Relaxed structures: Co4SnP

Hydrostatic pressure was applied to Co4SnP. The atoms and the lattice relaxed at each pressure.

Co4SnP (P-6m2), at 4 GPa, spin-polarized, relaxed in PBE (VASP):
{"group": "P-6m2", "cell": {"a": 4.035, "c": 5.074}, "sites": [["Co", "1a", 0, 0, 0], ["Co", "1f", "2/3", "1/3", 0.5], ["Co", "2h", "1/3", "2/3", 0.2379], ["P", "1e", "2/3", "1/3", 0], ["Sn", "1b", 0, 0, 0.5]]}

Co4SnP (P-6m2), at 8 GPa, spin-polarized, relaxed in PBE (VASP):
{"group": "P-6m2", "cell": {"a": 4.01, "c": 5.031}, "sites": [["Co", "1a", 0, 0, 0], ["Co", "1f", "2/3", "1/3", 0.5], ["Co", "2h", "1/3", "2/3", 0.2374], ["P", "1e", "2/3", "1/3", 0], ["Sn", "1b", 0, 0, 0.5]]}

Co4SnP (P-6m2), at 16 GPa, spin-polarized, relaxed in PBE (VASP):
{"group": "P-6m2", "cell": {"a": 3.972, "c": 4.964}, "sites": [["Co", "1a", 0, 0, 0], ["Co", "1f", "2/3", "1/3", 0.5], ["Co", "2h", "1/3", "2/3", 0.2376], ["P", "1e", "2/3", "1/3", 0], ["Sn", "1b", 0, 0, 0.5]]}
